Relaxed structures: Ti2Co2In

Films of Ti2Co2In were cut with (100) or (101) faces. Each has the bulk's composition, and bare surfaces. Indices refer to the conventional cell of the ordered crystal (P4/mbm). The in-plane lattice was held at the bulk's, and all atoms relaxed.

The (100) surface of Ti2Co2In (P4/mbm), 10.5 Å film, relaxed in r2SCAN:
15
Lattice="7.0203 0 0 0 2.9271 0 0 0 22.2131" pbc="T T F"
Ti 6.099 0 6.648
Co 0.917 1.464 6.763
In 3.532 1.464 7.458
Co 6.107 1.464 8.497
Ti 1.144 0 8.793
Ti 4.643 0 10.014
Co 2.639 1.464 10.146
In 0 1.464 11.107
Co 4.381 1.464 12.067
Ti 2.377 0 12.199
Ti 5.876 0 13.42
Co 0.914 1.464 13.716
In 3.488 1.464 14.756
Co 6.104 1.464 15.45
Ti 0.921 0 15.565

The (100) surface of Ti2Co2In (P4/mbm), 10.5 Å film, relaxed in PBEsol:
15
Lattice="6.9686 0 0 0 2.9153 0 0 0 22.2131" pbc="T T F"
Ti 6.072 0 6.671
Co 0.931 1.458 6.807
In 3.514 1.458 7.492
Co 6.058 1.458 8.508
Ti 1.137 0 8.817
Ti 4.614 0 10.018
Co 2.624 1.458 10.151
In 0 1.458 11.107
Co 4.344 1.458 12.062
Ti 2.355 0 12.195
Ti 5.832 0 13.396
Co 0.911 1.458 13.705
In 3.455 1.458 14.721
Co 6.038 1.458 15.406
Ti 0.897 0 15.542

The (101) surface of Ti2Co2In (P4/mbm), 10.7 Å film, relaxed in r2SCAN:
40
Lattice="7.0203 0 0 0 7.6061 0 0 0 23.2615" pbc="T T F"
In 3.493 2.764 6.69
Ti 4.554 5.457 6.707
Co 0.992 1.983 6.928
Co 5.951 3.511 7.421
Ti 2.396 0.009 7.48
Co 2.643 5.151 7.836
Ti 5.876 1.134 7.897
In 0.045 5.947 8.024
Co 4.448 6.776 8.594
Ti 1.156 3.208 8.712
Co 0.922 0.7 9.214
Ti 4.638 4.295 9.208
In 3.519 1.573 9.612
Co 6.122 2.37 9.978
Ti 2.371 6.371 10.056
Ti 5.913 7.527 10.527
Co 2.6 3.933 10.64
In 7.019 4.802 10.919
Ti 1.112 2.01 11.378
Co 4.432 5.63 11.352
Ti 4.622 3.198 11.884
Co 0.922 7.185 11.909
In 3.509 0.406 12.343
Co 6.11 1.276 12.622
Ti 2.403 5.287 12.735
Ti 5.881 6.443 13.205
Co 2.612 2.838 13.284
In 0.009 3.635 13.649
Co 4.432 4.508 14.047
Ti 1.128 0.913 14.054
Ti 4.667 2 14.55
Co 0.938 6.038 14.667
In 3.555 6.868 15.238
Co 6.153 0.057 15.425
Ti 2.366 4.075 15.364
Co 2.441 1.697 15.84
Ti 5.906 5.199 15.782
Co 4.502 3.225 16.333
In 7.004 2.445 16.571
Ti 1.044 7.357 16.554

The (101) surface of Ti2Co2In (P4/mbm), 10.7 Å film, relaxed in PBEsol:
40
Lattice="6.9686 0 0 0 7.5538 0 0 0 23.2615" pbc="T T F"
In 3.449 2.754 6.726
Ti 4.531 5.427 6.725
Co 0.945 1.946 6.932
Co 5.914 3.516 7.405
Ti 2.384 0.03 7.502
Ti 5.812 1.138 7.91
Co 2.622 5.125 7.858
In 0.053 5.924 8.034
Co 4.424 6.729 8.611
Ti 1.148 3.195 8.714
Co 0.912 0.705 9.224
Ti 4.618 4.261 9.215
In 3.493 1.565 9.627
Co 6.083 2.36 9.979
Ti 2.358 6.335 10.065
Ti 5.866 7.476 10.53
Co 2.586 3.909 10.639
In 0.004 4.772 10.919
Ti 1.114 2.005 11.38
Co 4.402 5.586 11.358
Ti 4.599 3.167 11.882
Co 0.918 7.14 11.904
In 3.488 0.4 12.342
Co 6.07 1.263 12.623
Ti 2.381 5.25 12.732
Ti 5.842 6.392 13.197
Co 2.599 2.812 13.283
In 0.008 3.607 13.635
Ti 1.134 0.912 14.046
Co 4.396 4.468 14.038
Ti 4.633 1.978 14.548
Co 0.94 5.998 14.651
In 3.537 6.803 15.227
Co 6.106 0.048 15.404
Ti 2.328 4.035 15.352
Ti 5.868 5.143 15.76
Co 2.43 1.657 15.857
Co 4.429 3.227 16.329
In 6.933 2.419 16.536
Ti 1.046 7.299 16.536
